Relaxed structures: GaGeO3

A uniaxial stress strained GaGeO3 along [11-20]. Positive strain is tensile. Indices refer to the conventional cell of the ordered crystal (P-31m). The atoms and the rest of the lattice relaxed, so that the only stress is the imposed one.

GaGeO3 (P-31m), relaxed in LDA (CP2K):
{"group": "P-31m", "cell": {"a": 4.93, "c": 5.761}, "sites": [["Ga", "2c", "1/3", "2/3", 0], ["Ge", "2e", 0, 0, 0.2944], ["O", "6k", 0, 0.3376, 0.1899]]}

GaGeO3 (P-31m), -1.2% uniaxial strain along [11-20], relaxed in r2SCAN (our DFT code):
{"group": "C2/m", "cell": {"a": 4.896, "b": 8.618, "c": 5.863, "beta": 90.38}, "sites": [["Ga", "4g", 0, 0.3337, 0], ["Ge", "4i", 0.0005, 0, 0.294], ["O", "4i", 0.1598, 0.5, 0.8128], ["O", "8j", 0.1677, 0.169, 0.8131]]}

GaGeO3 (P-31m), -1.2% uniaxial strain along [11-20], relaxed in PBEsol (our DFT code):
{"group": "C2/m", "cell": {"a": 4.915, "b": 8.65, "c": 5.859, "beta": 90.39}, "sites": [["Ga", "4g", 0, 0.3338, 0], ["Ge", "4i", 0.0004, 0, 0.2929], ["O", "4i", 0.1581, 0.5, 0.8116], ["O", "8j", 0.1685, 0.1699, 0.8118]]}

GaGeO3 (P-31m), -1.2% uniaxial strain along [11-20], relaxed in LDA (CP2K):
{"group": "C2/m", "cell": {"a": 4.871, "b": 8.573, "c": 5.78, "beta": 90.37}, "sites": [["Ga", "4g", 0, 0.3337, 0], ["Ge", "4i", 0.0006, 0, 0.2951], ["O", "4i", 0.1598, 0.5, 0.8097], ["O", "8j", 0.1674, 0.1689, 0.81]]}

GaGeO3 (P-31m), -2.4% uniaxial strain along [11-20], relaxed in r2SCAN (our DFT code):
{"group": "C2/m", "cell": {"a": 4.837, "b": 8.654, "c": 5.882, "beta": 90.78}, "sites": [["Ga", "4g", 0, 0.3342, 0], ["Ge", "4i", 0.0011, 0, 0.2947], ["O", "4i", 0.1573, 0.5, 0.8124], ["O", "8j", 0.1661, 0.1691, 0.8129]]}

GaGeO3 (P-31m), -2.4% uniaxial strain along [11-20], relaxed in PBEsol (our DFT code):
{"group": "C2/m", "cell": {"a": 4.855, "b": 8.688, "c": 5.878, "beta": 90.8}, "sites": [["Ga", "4g", 0, 0.3342, 0], ["Ge", "4i", 0.001, 0, 0.2936], ["O", "4i", 0.1555, 0.5, 0.8112], ["O", "8j", 0.1669, 0.17, 0.8116]]}

GaGeO3 (P-31m), -2.4% uniaxial strain along [11-20], relaxed in LDA (CP2K):
{"group": "C2/m", "cell": {"a": 4.812, "b": 8.608, "c": 5.798, "beta": 90.76}, "sites": [["Ga", "4g", 0, 0.3342, 0], ["Ge", "4i", 0.0014, 0, 0.2958], ["O", "4i", 0.157, 0.5, 0.8092], ["O", "8j", 0.1657, 0.169, 0.8098]]}

GaGeO3 (P-31m), -3.6% uniaxial strain along [11-20], relaxed in r2SCAN (our DFT code):
{"group": "C2/m", "cell": {"a": 4.777, "b": 8.694, "c": 5.9, "beta": 91.21}, "sites": [["Ga", "4g", 0, 0.3347, 0], ["Ge", "4i", 0.0019, 0, 0.2954], ["O", "4i", 0.1544, 0.5, 0.8119], ["O", "8j", 0.1641, 0.1691, 0.8128]]}

GaGeO3 (P-31m), -3.6% uniaxial strain along [11-20], relaxed in PBEsol (our DFT code):
{"group": "C2/m", "cell": {"a": 4.795, "b": 8.728, "c": 5.897, "beta": 91.23}, "sites": [["Ga", "4g", 0, 0.3347, 0], ["Ge", "4i", 0.0019, 0, 0.2944], ["O", "4i", 0.1525, 0.5, 0.8107], ["O", "8j", 0.1648, 0.1701, 0.8115]]}

GaGeO3 (P-31m), -3.6% uniaxial strain along [11-20], relaxed in LDA (CP2K):
{"group": "C2/m", "cell": {"a": 4.753, "b": 8.648, "c": 5.816, "beta": 91.17}, "sites": [["Ga", "4g", 0, 0.3347, 0], ["Ge", "4i", 0.0022, 0, 0.2965], ["O", "4i", 0.1541, 0.5, 0.8087], ["O", "8j", 0.1637, 0.1691, 0.8096]]}

GaGeO3 (P-31m), -3.6% uniaxial strain along [11-20], other dimensions held, relaxed in r2SCAN (our DFT code):
{"group": "C2/m", "cell": {"a": 4.777, "b": 8.584, "c": 5.845, "beta": 90.0}, "sites": [["Ga", "4g", 0, 0.3342, 0], ["Ge", "4i", 0.0027, 0, 0.2966], ["O", "4i", 0.1573, 0.5, 0.1888], ["O", "8j", 0.169, 0.1699, 0.1896]]}

GaGeO3 (P-31m), -3.6% uniaxial strain along [11-20], other dimensions held, relaxed in PBEsol (our DFT code):
{"group": "C2/m", "cell": {"a": 4.795, "b": 8.616, "c": 5.84, "beta": 90.0}, "sites": [["Ga", "4g", 0, 0.3342, 0], ["Ge", "4i", 0.0028, 0, 0.2956], ["O", "4i", 0.1555, 0.5, 0.1901], ["O", "8j", 0.1699, 0.1708, 0.1911]]}

GaGeO3 (P-31m), -3.6% uniaxial strain along [11-20], other dimensions held, relaxed in LDA (CP2K):
{"group": "C2/m", "cell": {"a": 4.753, "b": 8.539, "c": 5.761, "beta": 90.0}, "sites": [["Ga", "4g", 0, 0.3342, 0], ["Ge", "4i", 0.0022, 0, 0.2977], ["O", "4i", 0.157, 0.5, 0.1923], ["O", "8j", 0.1686, 0.1698, 0.193]]}
